Relaxed structures: Cu2HfAs2

In Cu2HfAs2, every Hf atom was replaced by Ti, Zr or Nb. Each began in the structure of Cu2HfAs2, and the atoms and the lattice relaxed within its symmetry.

Cu2HfAs2 (P-3m1), relaxed in SG4 (VASP):
{"group": "P-3m1", "cell": {"a": 3.901, "c": 6.267}, "sites": [["As", "2d", "1/3", "2/3", 0.7559], ["Cu", "2d", "1/3", "2/3", 0.3638], ["Hf", "1a", 0, 0, 0]]}

Cu2HfAs2 (P-3m1), relaxed in LDA (Quantum ESPRESSO):
{"group": "P-3m1", "cell": {"a": 3.873, "c": 6.197}, "sites": [["As", "2d", "1/3", "2/3", 0.7544], ["Cu", "2d", "1/3", "2/3", 0.3614], ["Hf", "1a", 0, 0, 0]]}

Cu2HfAs2 (P-3m1), relaxed in r2SCAN+D3(BJ)+SOC (our DFT code):
{"group": "P-3m1", "cell": {"a": 3.899, "c": 6.309}, "sites": [["As", "2d", "1/3", "2/3", 0.7568], ["Cu", "2d", "1/3", "2/3", 0.3683], ["Hf", "1a", 0, 0, 0]]}

Cu2HfAs2 (P-3m1), relaxed in HSE12s (our DFT code):
{"group": "P-3m1", "cell": {"a": 3.942, "c": 6.421}, "sites": [["As", "2d", "1/3", "2/3", 0.7619], ["Cu", "2d", "1/3", "2/3", 0.373], ["Hf", "1a", 0, 0, 0]]}

Cu2HfAs2 (P-3m1), relaxed in WC (SIESTA):
{"group": "P-3m1", "cell": {"a": 3.918, "c": 6.343}, "sites": [["As", "2d", "1/3", "2/3", 0.7605], ["Cu", "2d", "1/3", "2/3", 0.3713], ["Hf", "1a", 0, 0, 0]]}

Cu2TiAs2 (P-3m1), relaxed in PBEsol (our DFT code):
{"group": "P-3m1", "cell": {"a": 3.818, "c": 6.165}, "sites": [["As", "2d", "1/3", "2/3", 0.7678], ["Cu", "2d", "1/3", "2/3", 0.3705], ["Ti", "1a", 0, 0, 0]]}

Cu2TiAs2 (P-3m1), relaxed in SG4 (VASP):
{"group": "P-3m1", "cell": {"a": 3.818, "c": 6.168}, "sites": [["As", "2d", "1/3", "2/3", 0.7688], ["Cu", "2d", "1/3", "2/3", 0.371], ["Ti", "1a", 0, 0, 0]]}

Cu2TiAs2 (P-3m1), relaxed in LDA (Quantum ESPRESSO):
{"group": "P-3m1", "cell": {"a": 3.783, "c": 6.118}, "sites": [["As", "2d", "1/3", "2/3", 0.7681], ["Cu", "2d", "1/3", "2/3", 0.3713], ["Ti", "1a", 0, 0, 0]]}

Cu2TiAs2 (P-3m1), relaxed in r2SCAN+D3(BJ)+SOC (our DFT code):
{"group": "P-3m1", "cell": {"a": 3.809, "c": 6.214}, "sites": [["As", "2d", "1/3", "2/3", 0.7683], ["Cu", "2d", "1/3", "2/3", 0.3748], ["Ti", "1a", 0, 0, 0]]}

Cu2TiAs2 (P-3m1), relaxed in HSE06 (our DFT code):
{"group": "P-3m1", "cell": {"a": 3.838, "c": 6.285}, "sites": [["As", "2d", "1/3", "2/3", 0.7734], ["Cu", "2d", "1/3", "2/3", 0.3764], ["Ti", "1a", 0, 0, 0]]}

Cu2TiAs2 (P-3m1), relaxed in HSE12s (our DFT code):
{"group": "P-3m1", "cell": {"a": 3.834, "c": 6.328}, "sites": [["As", "2d", "1/3", "2/3", 0.7757], ["Cu", "2d", "1/3", "2/3", 0.3799], ["Ti", "1a", 0, 0, 0]]}

Cu2ZrAs2 (P-3m1), relaxed in PBEsol (our DFT code):
{"group": "P-3m1", "cell": {"a": 3.923, "c": 6.256}, "sites": [["As", "2d", "1/3", "2/3", 0.7498], ["Cu", "2d", "1/3", "2/3", 0.3557], ["Zr", "1a", 0, 0, 0]]}

Cu2ZrAs2 (P-3m1), relaxed in SG4 (VASP):
{"group": "P-3m1", "cell": {"a": 3.921, "c": 6.265}, "sites": [["As", "2d", "1/3", "2/3", 0.7509], ["Cu", "2d", "1/3", "2/3", 0.3577], ["Zr", "1a", 0, 0, 0]]}

Cu2ZrAs2 (P-3m1), relaxed in LDA (Quantum ESPRESSO):
{"group": "P-3m1", "cell": {"a": 3.897, "c": 6.194}, "sites": [["As", "2d", "1/3", "2/3", 0.7488], ["Cu", "2d", "1/3", "2/3", 0.3541], ["Zr", "1a", 0, 0, 0]]}

Cu2ZrAs2 (P-3m1), relaxed in r2SCAN+D3(BJ)+SOC (our DFT code):
{"group": "P-3m1", "cell": {"a": 3.922, "c": 6.307}, "sites": [["As", "2d", "1/3", "2/3", 0.7513], ["Cu", "2d", "1/3", "2/3", 0.3615], ["Zr", "1a", 0, 0, 0]]}

Cu2ZrAs2 (P-3m1), relaxed in HSE06 (our DFT code):
{"group": "P-3m1", "cell": {"a": 3.953, "c": 6.372}, "sites": [["As", "2d", "1/3", "2/3", 0.756], ["Cu", "2d", "1/3", "2/3", 0.3638], ["Zr", "1a", 0, 0, 0]]}

Cu2ZrAs2 (P-3m1), relaxed in HSE12s (our DFT code):
{"group": "P-3m1", "cell": {"a": 3.956, "c": 6.401}, "sites": [["As", "2d", "1/3", "2/3", 0.7581], ["Cu", "2d", "1/3", "2/3", 0.3667], ["Zr", "1a", 0, 0, 0]]}

Cu2NbAs2 (P-3m1), unstable to distortion according to a learned potential, relaxed in PBEsol (our DFT code):
{"group": "P-3m1", "cell": {"a": 3.793, "c": 6.371}, "sites": [["As", "2d", "1/3", "2/3", 0.7598], ["Cu", "2d", "1/3", "2/3", 0.3752], ["Nb", "1a", 0, 0, 0]]}

Cu2NbAs2 (P-3m1), unstable to distortion according to a learned potential, relaxed in SG4 (VASP):
{"group": "P-3m1", "cell": {"a": 3.788, "c": 6.385}, "sites": [["As", "2d", "1/3", "2/3", 0.7609], ["Cu", "2d", "1/3", "2/3", 0.3764], ["Nb", "1a", 0, 0, 0]]}

Cu2NbAs2 (P-3m1), unstable to distortion according to a learned potential, relaxed in LDA (Quantum ESPRESSO):
{"group": "P-3m1", "cell": {"a": 3.768, "c": 6.318}, "sites": [["As", "2d", "1/3", "2/3", 0.7594], ["Cu", "2d", "1/3", "2/3", 0.3755], ["Nb", "1a", 0, 0, 0]]}

Cu2NbAs2 (P-3m1), unstable to distortion according to a learned potential, relaxed in r2SCAN+D3(BJ)+SOC (our DFT code):
{"group": "P-3m1", "cell": {"a": 3.788, "c": 6.416}, "sites": [["As", "2d", "1/3", "2/3", 0.7601], ["Cu", "2d", "1/3", "2/3", 0.379], ["Nb", "1a", 0, 0, 0]]}

Cu2NbAs2 (P-3m1), unstable to distortion according to a learned potential, relaxed in HSE06 (our DFT code):
{"group": "P-3m1", "cell": {"a": 3.797, "c": 6.514}, "sites": [["As", "2d", "1/3", "2/3", 0.7646], ["Cu", "2d", "1/3", "2/3", 0.3812], ["Nb", "1a", 0, 0, 0]]}

Cu2NbAs2 (P-3m1), unstable to distortion according to a learned potential, relaxed in HSE12s (our DFT code):
{"group": "P-3m1", "cell": {"a": 3.792, "c": 6.553}, "sites": [["As", "2d", "1/3", "2/3", 0.7668], ["Cu", "2d", "1/3", "2/3", 0.3838], ["Nb", "1a", 0, 0, 0]]}

Cu2NbAs2 (P-3m1), unstable to distortion according to a learned potential, relaxed in WC (SIESTA):
{"group": "P-3m1", "cell": {"a": 3.787, "c": 6.534}, "sites": [["As", "2d", "1/3", "2/3", 0.7645], ["Cu", "2d", "1/3", "2/3", 0.385], ["Nb", "1a", 0, 0, 0]]}

Cu2TiAs2 (P-3m1), held on the lattice of Cu2HfAs2, relaxed in r2SCAN (our DFT code):
{"group": "P-3m1", "cell": {"a": 3.923, "c": 6.35}, "sites": [["As", "2d", "1/3", "2/3", 0.767], ["Cu", "2d", "1/3", "2/3", 0.3732], ["Ti", "1a", 0, 0, 0]]}

Cu2TiAs2 (P-3m1), held on the lattice of Cu2HfAs2, relaxed in PBEsol (our DFT code):
{"group": "P-3m1", "cell": {"a": 3.903, "c": 6.263}, "sites": [["As", "2d", "1/3", "2/3", 0.7662], ["Cu", "2d", "1/3", "2/3", 0.3681], ["Ti", "1a", 0, 0, 0]]}

Cu2TiAs2 (P-3m1), held on the lattice of Cu2HfAs2, relaxed in SG4 (VASP):
{"group": "P-3m1", "cell": {"a": 3.901, "c": 6.266}, "sites": [["As", "2d", "1/3", "2/3", 0.7673], ["Cu", "2d", "1/3", "2/3", 0.3689], ["Ti", "1a", 0, 0, 0]]}

Cu2TiAs2 (P-3m1), held on the lattice of Cu2HfAs2, relaxed in LDA (Quantum ESPRESSO):
{"group": "P-3m1", "cell": {"a": 3.874, "c": 6.197}, "sites": [["As", "2d", "1/3", "2/3", 0.7661], ["Cu", "2d", "1/3", "2/3", 0.3676], ["Ti", "1a", 0, 0, 0]]}

Cu2TiAs2 (P-3m1), held on the lattice of Cu2HfAs2, relaxed in r2SCAN+D3(BJ)+SOC (our DFT code):
{"group": "P-3m1", "cell": {"a": 3.899, "c": 6.31}, "sites": [["As", "2d", "1/3", "2/3", 0.7672], ["Cu", "2d", "1/3", "2/3", 0.3731], ["Ti", "1a", 0, 0, 0]]}

Cu2TiAs2 (P-3m1), held on the lattice of Cu2HfAs2, relaxed in HSE06 (our DFT code):
{"group": "P-3m1", "cell": {"a": 3.938, "c": 6.392}, "sites": [["As", "2d", "1/3", "2/3", 0.7736], ["Cu", "2d", "1/3", "2/3", 0.3755], ["Ti", "1a", 0, 0, 0]]}

Cu2TiAs2 (P-3m1), held on the lattice of Cu2HfAs2, relaxed in HSE12s (our DFT code):
{"group": "P-3m1", "cell": {"a": 3.941, "c": 6.427}, "sites": [["As", "2d", "1/3", "2/3", 0.7766], ["Cu", "2d", "1/3", "2/3", 0.3794], ["Ti", "1a", 0, 0, 0]]}
